Relaxed structures: La2Au2SnAs

Biaxial strain was applied to La2Au2SnAs in the (0001) plane. Positive strain is tensile. Indices refer to the conventional cell of the ordered crystal (P-6m2). The atoms and the rest of the lattice relaxed, so that the only stress is the imposed one.

La2Au2SnAs (P-6m2), -1% biaxial strain in the (0001) plane, relaxed in PBE (VASP):
{"group": "P-6m2", "cell": {"a": 4.624, "c": 8.26}, "sites": [["As", "1f", "2/3", "1/3", 0.5], ["Au", "1b", 0, 0, 0.5], ["Au", "1e", "2/3", "1/3", 0], ["La", "2h", "1/3", "2/3", 0.256], ["Sn", "1a", 0, 0, 0]]}

La2Au2SnAs (P-6m2), -2% biaxial strain in the (0001) plane, relaxed in PBE (VASP):
{"group": "P-6m2", "cell": {"a": 4.577, "c": 8.396}, "sites": [["As", "1f", "2/3", "1/3", 0.5], ["Au", "1b", 0, 0, 0.5], ["Au", "1e", "2/3", "1/3", 0], ["La", "2h", "1/3", "2/3", 0.2554], ["Sn", "1a", 0, 0, 0]]}

La2Au2SnAs (P-6m2), -3% biaxial strain in the (0001) plane, relaxed in PBE (VASP):
{"group": "P-6m2", "cell": {"a": 4.53, "c": 8.54}, "sites": [["As", "1f", "2/3", "1/3", 0.5], ["Au", "1b", 0, 0, 0.5], ["Au", "1e", "2/3", "1/3", 0], ["La", "2h", "1/3", "2/3", 0.2558], ["Sn", "1a", 0, 0, 0]]}

La2Au2SnAs (P-6m2), -3% biaxial strain in the (0001) plane, other dimensions held, relaxed in PBE (VASP):
{"group": "P-6m2", "cell": {"a": 4.53, "c": 8.136}, "sites": [["As", "1f", "2/3", "1/3", 0.5], ["Au", "1b", 0, 0, 0.5], ["Au", "1e", "2/3", "1/3", 0], ["La", "2h", "1/3", "2/3", 0.2558], ["Sn", "1a", 0, 0, 0]]}
